TaWN (Cm)

TaWN was modelled from NbWN (Cm; itself made from Nb2N by substitution) by replacing Nb by Ta.

We optimised the atoms and lattice with plane-wave LDA in VASP, keeping the symmetry. For comparison we relaxed it with the machine-learned potential PET-MAD-S 1.6 and r2SCAN (VASP).

Computing times, on virtual CPUs of a shared server
Method | k-points | One run
LDA (VASP) | 8×8×7 | 2.6 min on 8 CPUs
r2SCAN (VASP) | 8×8×7 | 2.4 min on 12 CPUs
PET-MAD-S 1.6 | n/a | under 1 s on 1 CPU
One run is the wall time to compute the 9-atom cell from scratch, at fixed geometry with those k-points, plus any analysis of its bands, orbitals and charges, which differs between methods.

The density of states is a broadened average over interpolated bands, and can be 20% or more from the value at the Fermi level itself.

The crystal is monoclinic (Cm). Its primitive cell in extended XYZ format, in Å:
9
Lattice="2.5778 -4.4601 0.0032 2.5778 4.4601 0.0032 0.006 0 4.8791" pbc="T T T"
N 2.577 -1.483 2.459
N 2.577 1.483 2.459
N 0.017 0 4.864
Ta 1.747 2.978 1.221
Ta 1.747 -2.978 1.221
Ta 3.459 0 3.671
W 1.662 0 1.204
W 0.855 1.422 3.657
W 0.855 -1.422 3.657

Formation energy (eV/atom): LDA gives −0.783, PET-MAD-S 1.6 gives −0.599
Volume per atom (Å³): LDA gives 12.47, PET-MAD-S 1.6 gives 12.73, r2SCAN gives 12.78
Bulk modulus (GPa): PET-MAD-S 1.6 gives 277
Density of states within 0.4 eV of E_F (states/eV per atom): LDA gives 0.50, r2SCAN gives 0.45

It has no band gap in LDA, and the states at the Fermi level are mainly W d and Ta d.

At 0 K, PET-MAD-S 1.6 finds no imaginary vibration in a supercell of 72 atoms.